Relaxed structures: SnGeTe2

In SnGeTe2, every Te atom was replaced by S or Se. Each began in the structure of SnGeTe2, and the atoms and the lattice relaxed within its symmetry.

SnGeTe2 (P4/mmm), unstable to distortion according to a learned potential, relaxed in PBE (Quantum ESPRESSO):
{"group": "P4/mmm", "cell": {"a": 4.395, "c": 6.218}, "sites": [["Ge", "1a", 0, 0, 0], ["Sn", "1d", 0.5, 0.5, 0.5], ["Te", "1b", 0, 0, 0.5], ["Te", "1c", 0.5, 0.5, 0]]}

SnGeTe2 (P4/mmm), unstable to distortion according to a learned potential, relaxed in rSCAN (GPAW):
{"group": "P4/mmm", "cell": {"a": 4.369, "c": 6.178}, "sites": [["Ge", "1a", 0, 0, 0], ["Sn", "1d", 0.5, 0.5, 0.5], ["Te", "1b", 0, 0, 0.5], ["Te", "1c", 0.5, 0.5, 0]]}

SnGeS2 (P4/mmm), unstable to distortion according to a learned potential, relaxed in PBE (Quantum ESPRESSO):
{"group": "P4/mmm", "cell": {"a": 4.003, "c": 5.657}, "sites": [["Ge", "1a", 0, 0, 0], ["S", "1b", 0, 0, 0.5], ["S", "1c", 0.5, 0.5, 0], ["Sn", "1d", 0.5, 0.5, 0.5]]}

SnGeS2 (P4/mmm), unstable to distortion according to a learned potential, relaxed in rSCAN (GPAW):
{"group": "P4/mmm", "cell": {"a": 3.971, "c": 5.609}, "sites": [["Ge", "1a", 0, 0, 0], ["S", "1b", 0, 0, 0.5], ["S", "1c", 0.5, 0.5, 0], ["Sn", "1d", 0.5, 0.5, 0.5]]}

SnGeS2 (P4/mmm), unstable to distortion according to a learned potential, relaxed in LDA (SIESTA):
{"group": "P4/mmm", "cell": {"a": 3.92, "c": 5.537}, "sites": [["Ge", "1a", 0, 0, 0], ["S", "1b", 0, 0, 0.5], ["S", "1c", 0.5, 0.5, 0], ["Sn", "1d", 0.5, 0.5, 0.5]]}

SnGeSe2 (P4/mmm), unstable to distortion according to a learned potential, relaxed in PBE (Quantum ESPRESSO):
{"group": "P4/mmm", "cell": {"a": 4.156, "c": 5.874}, "sites": [["Ge", "1a", 0, 0, 0], ["Se", "1b", 0, 0, 0.5], ["Se", "1c", 0.5, 0.5, 0], ["Sn", "1d", 0.5, 0.5, 0.5]]}

SnGeSe2 (P4/mmm), unstable to distortion according to a learned potential, relaxed in rSCAN (GPAW):
{"group": "P4/mmm", "cell": {"a": 4.124, "c": 5.83}, "sites": [["Ge", "1a", 0, 0, 0], ["Se", "1b", 0, 0, 0.5], ["Se", "1c", 0.5, 0.5, 0], ["Sn", "1d", 0.5, 0.5, 0.5]]}

SnGeSe2 (P4/mmm), unstable to distortion according to a learned potential, relaxed in LDA (SIESTA):
{"group": "P4/mmm", "cell": {"a": 4.086, "c": 5.774}, "sites": [["Ge", "1a", 0, 0, 0], ["Se", "1b", 0, 0, 0.5], ["Se", "1c", 0.5, 0.5, 0], ["Sn", "1d", 0.5, 0.5, 0.5]]}
